Relaxed structures: Nb2CN

In Nb2CN, every Nb atom was replaced by Ti or Ta. Each began in the structure of Nb2CN, and the atoms and the lattice relaxed within its symmetry.

Nb2CN (Cmc21), relaxed in BLYP (VASP):
{"group": "Cmc2_1", "cell": {"a": 5.83, "b": 6.128, "c": 5.313}, "sites": [["C", "4a", 0, 0.375, 0.1643], ["N", "4a", 0, 0.1241, 0.6694], ["Nb", "8b", 0.2484, 0.3751, 0.8331]]}

Nb2CN (Cmc21), relaxed in MS2 (VASP):
{"group": "Cmc2_1", "cell": {"a": 5.756, "b": 6.019, "c": 5.221}, "sites": [["C", "4a", 0, 0.3748, 0.1646], ["N", "4a", 0, 0.124, 0.6688], ["Nb", "8b", 0.2488, 0.375, 0.8333]]}

Nb2CN (Cmc21), relaxed in OFR2 (VASP):
{"group": "Cmc2_1", "cell": {"a": 5.714, "b": 5.983, "c": 5.187}, "sites": [["C", "4a", 0, 0.3748, 0.1646], ["N", "4a", 0, 0.1241, 0.669], ["Nb", "8b", 0.2491, 0.375, 0.8332]]}

Nb2CN (Cmc21), relaxed in LDA (SIESTA):
{"group": "Cmc2_1", "cell": {"a": 5.677, "b": 5.938, "c": 5.147}, "sites": [["C", "4a", 0, 0.375, 0.1649], ["N", "4a", 0, 0.1243, 0.6688], ["Nb", "8b", 0.2492, 0.375, 0.8331]]}

Ti2CN (Cmc21), relaxed in r2SCAN (our DFT code):
{"group": "Cmc2_1", "cell": {"a": 5.384, "b": 5.915, "c": 5.128}, "sites": [["C", "4a", 0, 0.3753, 0.1635], ["N", "4a", 0, 0.1245, 0.6706], ["Ti", "8b", 0.2493, 0.3752, 0.8329]]}

Ti2CN (Cmc21), relaxed in PBEsol (our DFT code):
{"group": "Cmc2_1", "cell": {"a": 5.365, "b": 5.866, "c": 5.084}, "sites": [["C", "4a", 0, 0.3752, 0.1641], ["N", "4a", 0, 0.1247, 0.6697], ["Ti", "8b", 0.2499, 0.375, 0.8331]]}

Ti2CN (Cmc21), relaxed in OFR2 (VASP):
{"group": "Cmc2_1", "cell": {"a": 5.382, "b": 5.902, "c": 5.117}, "sites": [["C", "4a", 0, 0.3752, 0.1636], ["N", "4a", 0, 0.1246, 0.6703], ["Ti", "8b", 0.2497, 0.3751, 0.833]]}

Ta2CN (Cmc21), relaxed in BLYP (VASP):
{"group": "Cmc2_1", "cell": {"a": 5.822, "b": 6.083, "c": 5.272}, "sites": [["C", "4a", 0, 0.3746, 0.1645], ["N", "4a", 0, 0.124, 0.6695], ["Ta", "8b", 0.2481, 0.3751, 0.833]]}

Ta2CN (Cmc21), relaxed in MS2 (VASP):
{"group": "Cmc2_1", "cell": {"a": 5.725, "b": 5.955, "c": 5.16}, "sites": [["C", "4a", 0, 0.3745, 0.1648], ["N", "4a", 0, 0.124, 0.6691], ["Ta", "8b", 0.2485, 0.3751, 0.833]]}

Ta2CN (Cmc21), relaxed in OFR2 (VASP):
{"group": "Cmc2_1", "cell": {"a": 5.737, "b": 5.971, "c": 5.174}, "sites": [["C", "4a", 0, 0.3745, 0.1648], ["N", "4a", 0, 0.124, 0.6691], ["Ta", "8b", 0.2487, 0.375, 0.833]]}

Ta2CN (Cmc21), relaxed in LDA (SIESTA):
{"group": "Cmc2_1", "cell": {"a": 5.675, "b": 5.907, "c": 5.12}, "sites": [["C", "4a", 0, 0.3746, 0.1649], ["N", "4a", 0, 0.1242, 0.6688], ["Ta", "8b", 0.2489, 0.3751, 0.8331]]}
